Magnetic moments of Ag2NiVF7 (Imma)

The starting structure is that of Na2MgVF7 (Imma), with Mg replaced by Ni, and Na replaced by Ag.

VASP relaxed the atoms and the lattice in PBE+U, with PBE PAW potentials (F, V_pv, Ni_pv, Ag), a 520 eV cutoff, Gaussian smearing of 0.05 eV, U = 3.25 eV on V d, U = 6.2 eV on Ni d and 4×4×4 k-points along the computed cell's own vectors. r2SCAN was run once at that geometry, with no U, from the same starting spins. The spins are collinear and spin–orbit coupling is left out, so no moment has an orbital part. An atom's moment is the part within a sphere round it, so the atoms' moments needn't add up to the cell's. In a test, such moments on V to Ni lay typically 0.2 to 0.4 μB from measured ordered moments. In a test, a search of spin orders like the one below ended with antiparallel spins for three in four known antiferromagnets, and with parallel ones for seven in eight ferromagnets.

Computing times, on virtual CPUs of a shared server
Method | k-points | Work | Runs | Total CPU time
PBE+U (VASP) | 4×4×4 | 1 cell of 22 atoms, relaxed | 6 | 10 h
r2SCAN (VASP) | 4×4×4 | 1 cell of 22 atoms, fixed geometry | 1 | 2.7 h
A total includes any relaxation, mostly from another method's geometry, and further runs for band edges, spin states, other properties or references, whose cells and meshes can differ.

The PBE+U formation energy is against the pure elements, each relaxed by the same method but with no U on V or Ni. It includes the fitted corrections of Wang et al. (2021) that the Materials Project uses: −0.462 eV for each F, −1.700 eV for each V and −2.541 eV for each Ni. In a test on known compounds, such values lay typically 0.05 eV per atom from measured enthalpies, and over 0.18 in one case of ten. It doesn't show whether the crystal is stable against other compounds.

The crystal is orthorhombic, Imma (No. 74), with a = 7.455 Å, b = 10.505 Å, c = 7.866 Å. These and the sites are of the conventional cell, and the computed one has 22 atoms.

Element | Site | Position | Spin moment in PBE+U (μB) | Spin moment in r2SCAN (μB)
F | 8h | 0, 0.0938, 0.7213 | 0.00 | 0.00
F | 16j | 0.3063, 0.1159, 0.0711 | −0.02 | −0.03
F | 4e | 0, 1/4, 0.1579 | −0.05 | −0.07
V | 4b | 0, 0, 1/2 | 1.88 | 1.84
Ni | 4c | 1/4, 1/4, 1/4 | −1.85 | −1.77
Ag | 4a | 0, 0, 0 | 0.00 | 0.00
Ag | 4d | 1/4, 1/4, 3/4 | 0.00 | 0.00

Property | Method and value
Net spin moment of the 22-atom cell | PBE+U gives 0.00 μB, r2SCAN gives 0.00 μB
Formation energy | PBE+U gives −2.270 eV/atom
Volume | PBE+U gives 14.00 Å³ per atom

In PBE+U the state given has antiparallel spins that cancel, and a gap at the computed k-points. Its spins started with sizes of 3 μB on V and 3 μB on Ni. The crystal was first relaxed from a start with parallel spins, and two other patterns of signs were then tried at that geometry. The lower lay 3 meV per atom of Ni or V below the first state, so it was relaxed in its turn and is the one given. The first had parallel spins, with a net moment of 8.00 μB for this cell. So small a difference leaves the true order open. The relaxation kept the symmetry of the atoms and their starting spins. Any distortions of under 0.02 Å were then averaged out.